Cubic Mg6Ni16Si7 from first principles

The starting structure is Materials Project mp-570457.

Method
VASP relaxed the atoms and the lattice in PBE, with PBE PAW potentials (Mg, Si, Ni_pv), a 520 eV cutoff, Gaussian smearing of 0.1 eV and 4×4×4 k-points along the computed cell's own vectors. The spins are collinear and spin–orbit coupling is left out, so no moment has an orbital part. An atom's moment is the part within a sphere round it, so the atoms' moments needn't add up to the cell's.

Computing times, on virtual CPUs of a shared Intel Xeon server
Method | k-points | Work | Runs | Total CPU time
PBE (VASP) | 4×4×4 | 1 cell of 29 atoms, relaxed | 1 | 33 min
A total includes any relaxation, mostly from another method's geometry, and further runs for band edges, spin states, other properties or references, whose cells and meshes can differ.

The PBE formation energy is against the pure elements, each relaxed by the same method, and has no fitted corrections. In a test on known compounds, such values lay typically 0.05 eV per atom from measured enthalpies, and over 0.18 in one case of ten. It doesn't show whether the crystal is stable against other compounds.

Results
Property | Method and value
Net spin moment of the 29-atom cell | PBE gives 0.00 μB
Formation energy | PBE gives −0.547 eV/atom
Volume | PBE gives 12.40 Å³ per atom

In PBE the state given has no atom with a moment of 0.1 μB or more, and no gap or one of under 0.1 eV. Its spins started with sizes of 1.5 μB on Ni. The crystal was relaxed from a start with parallel spins. No antiparallel start was tried, and one might keep its moments. The relaxation kept the symmetry of the atoms and their starting spins. Any distortions of under 0.02 Å were then averaged out.

Structure
The crystal is cubic, Fm-3m (No. 225), with a = 11.288 Å. These and the sites are of the conventional cell, and the computed one has 29 atoms.

Element | Site | Position | Spin moment in PBE (μB)
Mg | 24e | 0, 0, 0.2959 | 0.00
Si | 24d | 0, 1/4, 1/4 | 0.00
Si | 4a | 0, 0, 0 | 0.00
Ni | 32f | 0.1678, 0.1678, 0.3322 | 0.00
Ni | 32f | 0.1179, 0.1179, 0.1179 | 0.00

Experiment
The measured lattice constant a is 11.3164 Å (Holman et al., 2007), while PBE gives 11.288 Å.